Relaxed structures: Mg2TiAu3

Films of Mg2TiAu3 were cut with (110) or (101) faces. Each has the bulk's composition, and bare surfaces. Indices refer to the conventional cell of the ordered crystal (P4/mmm). On the cubic axes of the simpler crystal in which Mg and Ti aren't told apart, (110) is of the type {110} and (101) is of the type {310}. The in-plane lattice was held at the bulk's, and all atoms relaxed.

Mg2TiAu3 (P4/mmm), spin-polarized, relaxed in PBEsol:
{"group": "P4/mmm", "cell": {"a": 3.157, "c": 10.286}, "sites": [["Au", "1d", 0.5, 0.5, 0.5], ["Au", "2h", 0.5, 0.5, 0.1616], ["Mg", "2g", 0, 0, 0.3318], ["Ti", "1a", 0, 0, 0]]}

The (110) surface of Mg2TiAu3 (P4/mmm), 8.9 Å film, spin-polarized, relaxed in PBEsol:
24
Lattice="10.2862 0 0 0 4.464 0 0 0 19.6648" pbc="T T F"
Mg 3.386 2.232 6.33
Mg 6.9 2.232 6.33
Au 5.143 0 6.51
Au 1.627 0 6.649
Au 8.659 0 6.649
Ti 0 2.232 6.745
Au 5.143 2.232 8.628
Mg 3.492 0 8.685
Mg 6.794 0 8.685
Ti 0 0 8.805
Au 1.794 2.232 8.764
Au 8.492 2.232 8.764
Au 1.794 0 10.901
Au 8.492 0 10.901
Ti 0 2.232 10.86
Au 5.143 0 11.036
Mg 3.492 2.232 10.979
Mg 6.794 2.232 10.979
Ti 0 0 12.92
Au 1.627 2.232 13.015
Au 8.659 2.232 13.015
Au 5.143 2.232 13.155
Mg 3.386 0 13.335
Mg 6.9 0 13.335

The (101) surface of Mg2TiAu3 (P4/mmm), 12.0 Å film, spin-polarized, relaxed in r2SCAN:
24
Lattice="10.917 0 0 0 3.1562 0 0 0 24.0561" pbc="T T F"
Au 0.89 1.578 6.404
Mg 6.641 0 6.525
Au 4.629 1.578 7.503
Ti 10.075 0 7.769
Mg 2.416 0 8.184
Au 7.904 1.578 8.371
Mg 5.772 0 9.529
Au 0.491 1.578 9.677
Au 3.5 1.578 10.324
Ti 9.152 0 10.394
Au 7.093 1.578 11.534
Mg 1.585 0 11.696
Mg 4.754 0 12.36
Au 10.162 1.578 12.522
Ti 8.103 0 13.662
Au 2.839 1.578 13.732
Au 5.848 1.578 14.379
Mg 0.567 0 14.527
Au 9.352 1.578 15.685
Mg 3.923 0 15.872
Ti 7.18 0 16.288
Au 1.71 1.578 16.553
Mg 10.615 0 17.531
Au 5.449 1.578 17.652

The (101) surface of Mg2TiAu3 (P4/mmm), 12.0 Å film, spin-polarized, relaxed in PBEsol:
24
Lattice="10.7595 0 0 0 3.1565 0 0 0 24.0561" pbc="T T F"
Au 0.845 1.578 6.431
Mg 6.598 0 6.519
Au 4.606 1.578 7.521
Ti 9.941 0 7.802
Mg 2.403 0 8.158
Au 7.807 1.578 8.402
Mg 5.701 0 9.55
Au 0.487 1.578 9.669
Au 3.438 1.578 10.315
Ti 9.038 0 10.388
Au 7.031 1.578 11.554
Mg 1.553 0 11.702
Mg 4.694 0 12.354
Au 9.976 1.578 12.502
Ti 7.969 0 13.668
Au 2.809 1.578 13.742
Au 5.76 1.578 14.387
Mg 0.546 0 14.506
Au 9.2 1.578 15.654
Mg 3.845 0 15.898
Ti 7.066 0 16.254
Au 1.641 1.578 16.535
Mg 10.409 0 17.537
Au 5.403 1.578 17.625
